ScNiGa (Imma)

This crystal was modelled from ScRuGa (Imma) by replacing Ru by Ni.

r2SCAN: meta-GGA DFT (our DFT code), gave the structure
HSE06: hybrid DFT (our DFT code), relaxed for itself
PBEsol: plane-wave DFT (our DFT code), relaxed for itself
SevenNet-l3i5: machine-learned potential, relaxed for itself

Computing times, on virtual CPUs of a shared AMD EPYC server
Method | k-points | One run
r2SCAN (our DFT code) | 10×10×10 | 70 s on 1 CPU
r2SCAN (VASP) | 10×10×10 | not given
PBEsol (our DFT code) | 10×10×10 | 54 s on 1 CPU
MS-PBEl (VASP) | 10×10×10 | not given
r2SCAN+rVV10 (our DFT code) | 10×10×10 | 51 s on 1 CPU
HSE06 (our DFT code) | 10×10×10 | 45 s on 12 CPUs
HISS (our DFT code) | 10×10×10 | 46 s on 12 CPUs
SevenNet-l3i5 | n/a | under 1 s on 1 CPU
PBEsol+DMFT (w2dynamics) | 8×8×8 | not given
One run is the wall time to compute the 6-atom cell from scratch, at fixed geometry with those k-points, plus any analysis of its bands, orbitals and charges, which differs between methods. DMFT's k-points and times are for primitive cells, which can have fewer atoms, and one run covers its bands and all the iterations of its loop.

The properties listed below are for a state with no moment on Ni. HSE06 tends to make a metal's bands too wide and its moments too large, so a GGA is often nearer to measurement. The density of states is a broadened average over interpolated bands, and can be 20% or more from the value at the Fermi level itself.

Property | r2SCAN | HSE06 | PBEsol | SevenNet-l3i5
Formation energy (eV/atom) | −0.641 | −0.639 | −0.646 | −0.595
Volume per atom (Å³) | 15.02 | 15.17 | 14.76 | 15.46
Bulk modulus (GPa) | n/a | n/a | 129 | 118
Density of states within 0.4 eV of E_F (states/eV per atom) | 0.63 | 0.45 | 0.73 | n/a
Shear modulus (GPa) | n/a | n/a | 70 | 47
Debye temperature from elasticity (K) | n/a | n/a | 442 | 369

It has no band gap in r2SCAN, and the states at the Fermi level are mainly Sc d and Ni d. It has none in HSE06 or HISS either. Dynamical mean-field theory (PBEsol+DMFT in w2dynamics; U = 8.5 eV and J = 0.93 eV on Ni d) describes the paramagnet at 600 K. Such results depend on U and J. The paramagnet is a Fermi liquid. It has a mass enhancement of 1.1 and no large unscreened d moment.

A sample of this composition has been made, with a cell that fits Pnma (Heletta et al., 2019).

At 0 K, PBEsol finds no imaginary vibration at the zone centre.

{"space_group": "Imma (No. 74)", "abc_angstrom": [5.084, 5.127, 6.916], "angles": [90, 90, 90], "sites": [["Sc", "4e", 0, 0.25, 0.3827], ["Ga", "4a", 0, 0, 0], ["Ni", "4d", 0.25, 0.25, 0.75]]}